Computed properties of Pb2Hg2Se3Te (Pm)

This crystal was modelled from Cd2Hg2Se3Te (Pm; itself made from CdSe by substitution) by replacing Cd by Pb.

The geometry is from PBEsol (VASP, 450 eV cutoff) under symmetry constraints. Single-point runs followed with the hybrid HSEsol (our DFT code) and r2SCAN (VASP). Values from the machine-learned potential MACE-MPA-0 follow a separate relaxation.

Computing times, on virtual CPUs of a shared Intel Xeon (Granite Rapids) server
Method | k-points | One run
PBEsol (VASP) | 4×6×4 | not given
r2SCAN (VASP) | 4×6×4 | not given
HSEsol (our DFT code) | 2×4×2 | 4.5 min on 2 CPUs
MACE-MPA-0 | n/a | under 1 s on 1 CPU
One run is the wall time to compute the 8-atom cell from scratch, at fixed geometry with those k-points, plus any analysis of its bands, orbitals and charges, which differs between methods.

An atom moved by 0.9 Å as the cell relaxed, so its bonds may not be those that it was built with. The cell's proportions changed by 41% as it relaxed. The HSEsol k-mesh misses a band edge, which was reached by a step of 0.15 eV along the PBEsol bands. Spin-orbit coupling is left out of the properties listed below, though the crystal holds Hg, Pb and Te.

The crystal is monoclinic (Pm). Its primitive cell in extended XYZ format, in Å:
8
Lattice="7.9054 1.2272 0 0 0 -4.3521 1.1949 7.4116 0" pbc="T T T"
Se 1.483 1.856 -2.176
Se 1.983 5.527 0
Se 5.401 2.437 0
Pb 8.745 8.265 -2.176
Pb 8.098 4.485 0
Te 5.996 6.13 -2.176
Hg 4.076 1.469 -2.176
Hg 4.546 4.996 0

Property | Method and value
Band gap (eV) | PBEsol gives 0.54, HSEsol gives 1.15, r2SCAN gives 0.84
Formation energy (eV/atom) | PBEsol gives −0.277, MACE-MPA-0 gives −0.330
Volume per atom (Å³) | PBEsol gives 31.08, MACE-MPA-0 gives 33.39
Bulk modulus (GPa) | MACE-MPA-0 gives 29

In PBEsol the gap is nearly direct; the valence edge is mainly Te p and Se p.

At 0 K, MACE-MPA-0 finds no imaginary vibration in a supercell of 16 atoms.